Relaxed structures: La

In pure La, a fraction x of the La atoms was replaced by Sc. Every composition used one cell of 4 atoms, and the atoms and the lattice relaxed.

La3Sc (Pm-3m), relaxed in LDA (VASP):
{"group": "Pm-3m", "cell": {"a": 4.93}, "sites": [["La", "3c", 0, 0.5, 0.5], ["Sc", "1a", 0, 0, 0]]}

La3Sc (Pm-3m), relaxed in r2SCAN (VASP):
{"group": "Pm-3m", "cell": {"a": 5.132}, "sites": [["La", "3c", 0, 0.5, 0.5], ["Sc", "1a", 0, 0, 0]]}

LaSc (P4/mmm), relaxed in PBEsol (Quantum ESPRESSO):
{"group": "P4/mmm", "cell": {"a": 3.612, "c": 4.413}, "sites": [["La", "1d", 0.5, 0.5, 0.5], ["Sc", "1a", 0, 0, 0]]}

LaSc (P4/mmm), relaxed in LDA (VASP):
{"group": "P4/mmm", "cell": {"a": 3.544, "c": 4.367}, "sites": [["La", "1d", 0.5, 0.5, 0.5], ["Sc", "1a", 0, 0, 0]]}

LaSc (P4/mmm), relaxed in r2SCAN (VASP):
{"group": "P4/mmm", "cell": {"a": 3.824, "c": 4.23}, "sites": [["La", "1d", 0.5, 0.5, 0.5], ["Sc", "1a", 0, 0, 0]]}

LaSc3 (Pm-3m), relaxed in PBEsol (Quantum ESPRESSO):
{"group": "Pm-3m", "cell": {"a": 4.717}, "sites": [["La", "1b", 0.5, 0.5, 0.5], ["Sc", "3d", 0, 0, 0.5]]}

LaSc3 (Pm-3m), relaxed in LDA (VASP):
{"group": "Pm-3m", "cell": {"a": 4.638}, "sites": [["La", "1b", 0.5, 0.5, 0.5], ["Sc", "3d", 0, 0, 0.5]]}

LaSc3 (Pm-3m), relaxed in r2SCAN (VASP):
{"group": "Pm-3m", "cell": {"a": 4.817}, "sites": [["La", "1b", 0.5, 0.5, 0.5], ["Sc", "3d", 0, 0, 0.5]]}

Sc (Fm-3m), relaxed in LDA (VASP):
{"group": "Fm-3m", "cell": {"a": 4.472}, "sites": [["Sc", "4a", 0, 0, 0]]}
